Relaxed structures: Sr6ZrO8

A uniaxial stress strained Sr6ZrO8 along [111]. Positive strain is tensile. Indices refer to the conventional cell of the ordered crystal (Fm-3m). The atoms and the rest of the lattice relaxed, so that the only stress is the imposed one.

Sr6ZrO8 (Fm-3m), relaxed in PBEsol (our DFT code):
{"group": "Fm-3m", "cell": {"a": 10.072}, "sites": [["O", "8c", 0.25, 0.25, 0.25], ["O", "24e", 0, 0, 0.2117], ["Sr", "24d", 0, 0.25, 0.25], ["Zr", "4a", 0, 0, 0]]}

Sr6ZrO8 (Fm-3m), relaxed in vdW-DF3-opt2 (Quantum ESPRESSO):
{"group": "Fm-3m", "cell": {"a": 10.116}, "sites": [["O", "8c", 0.25, 0.25, 0.25], ["O", "24e", 0, 0, 0.2121], ["Sr", "24d", 0, 0.25, 0.25], ["Zr", "4a", 0, 0, 0]]}

Sr6ZrO8 (Fm-3m), +1.5% uniaxial strain along [111], relaxed in r2SCAN (our DFT code):
{"group": "R-3m", "cell": {"a": 7.148, "c": 17.836}, "sites": [["O", "6c", 0, 0, 0.2495], ["O", "18h", 0.0519, 0.5259, 0.7366], ["Sr", "9d", 0, 0.5, 0.5], ["Sr", "9e", 0, 0.5, 0], ["Zr", "3a", 0, 0, 0]]}

Sr6ZrO8 (Fm-3m), +1.5% uniaxial strain along [111], relaxed in PBEsol (our DFT code):
{"group": "R-3m", "cell": {"a": 7.097, "c": 17.707}, "sites": [["O", "6c", 0, 0, 0.2495], ["O", "18h", 0.051, 0.5255, 0.7368], ["Sr", "9d", 0, 0.5, 0.5], ["Sr", "9e", 0, 0.5, 0], ["Zr", "3a", 0, 0, 0]]}

Sr6ZrO8 (Fm-3m), +1.5% uniaxial strain along [111], relaxed in vdW-DF3-opt2 (Quantum ESPRESSO):
{"group": "R-3m", "cell": {"a": 7.128, "c": 17.785}, "sites": [["O", "6c", 0, 0, 0.2495], ["O", "18h", 0.0504, 0.5252, 0.737], ["Sr", "9d", 0, 0.5, 0.5], ["Sr", "9e", 0, 0.5, 0], ["Zr", "3a", 0, 0, 0]]}

Sr6ZrO8 (Fm-3m), +3% uniaxial strain along [111], relaxed in r2SCAN (our DFT code):
{"group": "R-3m", "cell": {"a": 7.125, "c": 18.1}, "sites": [["O", "6c", 0, 0, 0.249], ["O", "18h", 0.0517, 0.5259, 0.7362], ["Sr", "9d", 0, 0.5, 0.5], ["Sr", "9e", 0, 0.5, 0], ["Zr", "3a", 0, 0, 0]]}

Sr6ZrO8 (Fm-3m), +3% uniaxial strain along [111], relaxed in PBEsol (our DFT code):
{"group": "R-3m", "cell": {"a": 7.073, "c": 17.969}, "sites": [["O", "6c", 0, 0, 0.249], ["O", "18h", 0.0509, 0.5254, 0.7364], ["Sr", "9d", 0, 0.5, 0.5], ["Sr", "9e", 0, 0.5, 0], ["Zr", "3a", 0, 0, 0]]}

Sr6ZrO8 (Fm-3m), +3% uniaxial strain along [111], relaxed in vdW-DF3-opt2 (Quantum ESPRESSO):
{"group": "R-3m", "cell": {"a": 7.105, "c": 18.048}, "sites": [["O", "6c", 0, 0, 0.249], ["O", "18h", 0.0503, 0.5252, 0.7366], ["Sr", "9d", 0, 0.5, 0.5], ["Sr", "9e", 0, 0.5, 0], ["Zr", "3a", 0, 0, 0]]}

Sr6ZrO8 (Fm-3m), +4.5% uniaxial strain along [111], relaxed in r2SCAN (our DFT code):
{"group": "R-3m", "cell": {"a": 7.104, "c": 18.363}, "sites": [["O", "6c", 0, 0, 0.2484], ["O", "18h", 0.0516, 0.5258, 0.7358], ["Sr", "9d", 0, 0.5, 0.5], ["Sr", "9e", 0, 0.5, 0], ["Zr", "3a", 0, 0, 0]]}

Sr6ZrO8 (Fm-3m), +4.5% uniaxial strain along [111], relaxed in PBEsol (our DFT code):
{"group": "R-3m", "cell": {"a": 7.052, "c": 18.23}, "sites": [["O", "6c", 0, 0, 0.2484], ["O", "18h", 0.0507, 0.5254, 0.736], ["Sr", "9d", 0, 0.5, 0.5], ["Sr", "9e", 0, 0.5, 0], ["Zr", "3a", 0, 0, 0]]}

Sr6ZrO8 (Fm-3m), +4.5% uniaxial strain along [111], relaxed in vdW-DF3-opt2 (Quantum ESPRESSO):
{"group": "R-3m", "cell": {"a": 7.084, "c": 18.311}, "sites": [["O", "6c", 0, 0, 0.2485], ["O", "18h", 0.0502, 0.5251, 0.7362], ["Sr", "9d", 0, 0.5, 0.5], ["Sr", "9e", 0, 0.5, 0], ["Zr", "3a", 0, 0, 0]]}

Sr6ZrO8 (Fm-3m), +4.5% uniaxial strain along [111], other dimensions held, relaxed in r2SCAN (our DFT code):
{"group": "R-3m", "cell": {"a": 7.174, "c": 18.363}, "sites": [["O", "6c", 0, 0, 0.2485], ["O", "18h", 0.0528, 0.5264, 0.7356], ["Sr", "9d", 0, 0.5, 0.5], ["Sr", "9e", 0, 0.5, 0], ["Zr", "3a", 0, 0, 0]]}

Sr6ZrO8 (Fm-3m), +4.5% uniaxial strain along [111], other dimensions held, relaxed in PBEsol (our DFT code):
{"group": "R-3m", "cell": {"a": 7.122, "c": 18.23}, "sites": [["O", "6c", 0, 0, 0.2486], ["O", "18h", 0.052, 0.526, 0.7358], ["Sr", "9d", 0, 0.5, 0.5], ["Sr", "9e", 0, 0.5, 0], ["Zr", "3a", 0, 0, 0]]}

Sr6ZrO8 (Fm-3m), +4.5% uniaxial strain along [111], other dimensions held, relaxed in vdW-DF3-opt2 (Quantum ESPRESSO):
{"group": "R-3m", "cell": {"a": 7.153, "c": 18.311}, "sites": [["O", "6c", 0, 0, 0.2487], ["O", "18h", 0.0514, 0.5257, 0.736], ["Sr", "9d", 0, 0.5, 0.5], ["Sr", "9e", 0, 0.5, 0], ["Zr", "3a", 0, 0, 0]]}
